HfAgZn (I4mm)

The starting structure is a calculated one from the Alexandria database (agm001835270).

We optimised the atoms and lattice with plane-wave r2SCAN in VASP, keeping the symmetry. We then ran the hybrid HSE06 (VASP) on the result. For comparison we relaxed it with PBEsol (VASP) and the machine-learned potential PET-OMAD-S.

Computing times, on virtual CPUs of a shared Intel Xeon server
Method | k-points | One run
r2SCAN (VASP) | 12×12×12 | not given
r2SCAN (GPAW) | 12×12×12 | 7 min on 2 CPUs
PBEsol (VASP) | 12×12×12 | not given
r2SCAN+rVV10 (VASP) | 12×12×12 | not given
mBEEF (VASP) | 12×12×12 | not given
HSE06 (VASP) | 12×12×12 | not given
HSE03 (VASP) | 12×12×12 | not given
PET-OMAD-S | n/a | under 1 s on 1 CPU
One run is the wall time to compute the 3-atom cell from scratch, at fixed geometry with those k-points, plus any analysis of its bands, orbitals and charges, which differs between methods. HSE06 (VASP) takes its exact exchange from every second k-point along each axis. HSE03 (VASP) takes its exact exchange from every second k-point along each axis.

The Fermi velocity is from interpolated bands, which at times puts it 10 to 20% too low. HSE06 tends to make a metal's bands too wide and its moments too large, so a GGA is often nearer to measurement. The density of states is a broadened average over interpolated bands, and can be 20% or more from the value at the Fermi level itself.

data_HfAgZn
_symmetry_space_group_name_H-M 'I4mm'
_symmetry_Int_Tables_number 107
_cell_length_a 3.097
_cell_length_b 3.097
_cell_length_c 10.918
_cell_angle_alpha 90
_cell_angle_beta 90
_cell_angle_gamma 90
loop_
_atom_site_label
_atom_site_fract_x
_atom_site_fract_y
_atom_site_fract_z
Zn1 0 0 0.3335
Ag1 0 0 0.6866
Hf1 0 0 0.0001

Property | r2SCAN | HSE06 | PBEsol | PET-OMAD-S
Formation energy (eV/atom) | −0.060 | n/a | −0.092 | −0.116
Volume per atom (Å³) | 17.46 | n/a | 17.03 | 17.01
Bulk modulus (GPa) | n/a | n/a | 122 | 112
Density of states at E_F (states/eV per atom) | 0.72 | 0.55 | 0.79 | n/a
Shear modulus (GPa) | n/a | n/a | 36 | 37
Highest phonon at Γ (cm⁻¹) | n/a | n/a | 180 | 182
Mean Fermi velocity (10⁵ m/s) | 4.8 | 6.0 | 4.6 | n/a

It has no band gap in r2SCAN. It has none in HSE06 or HSE03 either.

At 0 K, PBEsol finds no imaginary vibration at the zone centre.